Computed properties of TaSbRh6 (P4/mmm)

This crystal was derived from TaRh3 (Pm-3m) by making a 1 + 1 superlattice of Ta and Sb (001) planes.

The geometry is from r2SCAN (our DFT code, 500 eV cutoff) under symmetry constraints. Values from the hybrid HSE06 (our DFT code), PBEsol (our DFT code) and the machine-learned potential SevenNet-0 follow a separate relaxation.

Computing times, on virtual CPUs of a shared Intel Xeon server
Method | k-points | One run
r2SCAN (our DFT code) | 10×10×5 | 89 s on 1 CPU
r2SCAN (VASP) | 10×10×5 | not given
PBEsol (our DFT code) | 10×10×5 | 75 s on 1 CPU
r2SCAN+rVV10 (VASP) | 10×10×5 | not given
OFR2 (VASP) | 10×10×5 | not given
HISS (our DFT code) | 10×10×5 | 84 s on 8 CPUs
HSE06 (our DFT code) | 10×10×5 | 98 s on 8 CPUs
SevenNet-0 | n/a | under 1 s on 1 CPU
One run is the wall time to compute the 8-atom cell from scratch, at fixed geometry with those k-points, plus any analysis of its bands, orbitals and charges, which differs between methods.

HSE06 tends to make a metal's bands too wide and its moments too large, so a GGA is often nearer to measurement. The density of states is a broadened average over interpolated bands, and can be 20% or more from the value at the Fermi level itself.

data_TaSbRh6
_symmetry_space_group_name_H-M 'P4/mmm'
_symmetry_Int_Tables_number 123
_cell_length_a 3.894
_cell_length_b 3.894
_cell_length_c 7.804
_cell_angle_alpha 90
_cell_angle_beta 90
_cell_angle_gamma 90
loop_
_atom_site_label
_atom_site_fract_x
_atom_site_fract_y
_atom_site_fract_z
Rh1 0 0.5 0.2585
Rh2 0.5 0.5 0
Rh3 0.5 0.5 0.5
Sb1 0 0 0
Ta1 0 0 0.5

Property | r2SCAN | HSE06 | PBEsol | SevenNet-0
Formation energy (eV/atom) | −0.475 | −0.654 | −0.459 | −0.458
Volume per atom (Å³) | 14.79 | 14.56 | 14.57 | 15.39
Bulk modulus (GPa) | n/a | 262 | 258 | 245
Density of states within 0.4 eV of E_F (states/eV per atom) | 0.62 | 0.40 | 0.67 | n/a
Shear modulus (GPa) | n/a | 139 | 134 | 52
Debye temperature from elasticity (K) | n/a | 443 | 435 | 277

It has no band gap in r2SCAN, and the states at the Fermi level are mainly Rh d. It has none in HISS or HSE06 either.

At 0 K, PBEsol finds no imaginary vibration at the zone centre.